Tetragonal Li2NaZnF6 from first principles

This crystal was built from K2NaZnF6 (I4/m) by replacing K by Li.

How was it computed?
The geometry is from PBEsol (420 eV cutoff) under symmetry constraints. Values from the hybrid HSE06 and the machine-learned potential PET-MAD-S 1.6 follow a separate relaxation.

Computing times, on virtual CPUs of a shared Intel Xeon server
Method | k-points | One run
PBEsol | 8×8×8 | 91 s on 1 CPU
r2SCAN | 8×8×8 | 91 s on 1 CPU
HSE06 | 8×8×8 | 2.4 min on 8 CPUs
PET-MAD-S 1.6 | n/a | under 1 s on 1 CPU
One run is the wall time to compute the 10-atom cell from scratch, at fixed geometry with those k-points, plus any analysis of its bands, orbitals and charges, which differs between methods.

A machine-learned potential finds that this structure, once disturbed, distorts and gains at least 142 meV per atom. HSE06 tends to make a metal's bands too wide and its moments too large, so a GGA is often nearer to measurement. The density of states is a broadened average over interpolated bands, and can be 20% or more from the value at the Fermi level itself. A review of the runs doubts the density of states, as the average over energy may be far from the value at the Fermi level itself, and can even change the other way.

What does the calculation predict?
Method | Formation energy (eV/atom) | Volume per atom (Å³) | Density of states at E_F (states/eV per atom) | Highest phonon at Γ (cm⁻¹)
PBEsol | −2.246 | 12.12 | 0.86 | 627
HSE06 | −2.239 | 12.32 | 0.50 | 680
PET-MAD-S 1.6 | −2.495 | 11.90 | n/a | 640

It has no band gap in PBEsol, and the states at the Fermi level are mainly F p and Zn d. It has none in HSE06 either.

What is known of its stability?
At 0 K, PBEsol finds it unstable, with imaginary vibration at the zone centre (down to 209i cm⁻¹).

Where are the atoms?
The crystal is tetragonal (I4/m). Its primitive cell in JSON:
{"lattice_angstrom": [[-2.7961, 2.7961, 3.8772], [2.7961, -2.7961, 3.8772], [2.7961, 2.7961, -3.8772]], "species": ["F", "F", "F", "F", "F", "F", "Na", "Li", "Li", "Zn"], "fractional": [[0.2624, 0.2624, 0.0], [0.7376, 0.7376, 0.0], [0.3716, 0.1703, 0.5419], [0.6284, 0.8297, 0.4581], [0.1703, 0.6284, 0.7987], [0.8297, 0.3716, 0.2013], [0.0, 0.0, 0.0], [0.75, 0.25, 0.5], [0.25, 0.75, 0.5], [0.5, 0.5, 0.0]]}